Crystal record: TaNbMo2As4 (P-1)

This crystal was built from NbMoAs2 (P21/m; itself made from MoAs by substitution) by making a 2 + 2 superlattice of Nb and Ta (010) planes (on the ordered crystal's own axes).

We optimised the atoms and lattice with plane-wave PBE in VASP, keeping the symmetry. For comparison we relaxed it with the machine-learned potential PET-MAD-S 1.6.

Computing times, on virtual CPUs of a shared server
Method | k-points | One run
PBE (VASP) | 6×5×5 | 3.9 min on 8 CPUs
TPSS (VASP) | 6×5×5 | 4 min on 16 CPUs
PET-MAD-S 1.6 | n/a | under 1 s on 1 CPU
One run is the wall time to compute the 16-atom cell from scratch, at fixed geometry with those k-points, plus any analysis of its bands, orbitals and charges, which differs between methods.

The density of states is a broadened average over interpolated bands, and can be 20% or more from the value at the Fermi level itself. The k-mesh alone can make changes of about 3% in the density of states, so its trend here is hardly resolved.

The crystal is triclinic (P-1). Its primitive cell in POSCAR format:
TaNbMo2As4
1.0
0.0714 -6.1161 0.0001
-6.5283 -0.0002 0.0004
0.0004 0.0002 -6.9133
As Ta Nb Mo
8 2 2 4
Direct
0.2987 0.9252 0.8748
0.2985 0.9252 0.3752
0.7013 0.0748 0.6252
0.7015 0.0748 0.1248
0.817 0.5661 0.8754
0.8151 0.5671 0.3745
0.183 0.4339 0.6246
0.1849 0.4329 0.1255
0.4878 0.3151 0.8739
0.5122 0.6849 0.6261
0.4878 0.3141 0.3763
0.5122 0.6859 0.1237
0.9961 0.1854 0.8752
0.9945 0.1849 0.3748
0.0039 0.8146 0.6248
0.0055 0.8151 0.1252

Property | PBE | PET-MAD-S 1.6
Formation energy (eV/atom) | −0.383 | −0.459
Volume per atom (Å³) | 17.25 | 17.13
Bulk modulus (GPa) | n/a | 140
Density of states within 0.4 eV of E_F (states/eV per atom) | 0.56 | n/a

It has no band gap in PBE, and the states at the Fermi level are mainly Mo d and Nb d.

At 0 K, PET-MAD-S 1.6 finds no imaginary vibration at the zone centre.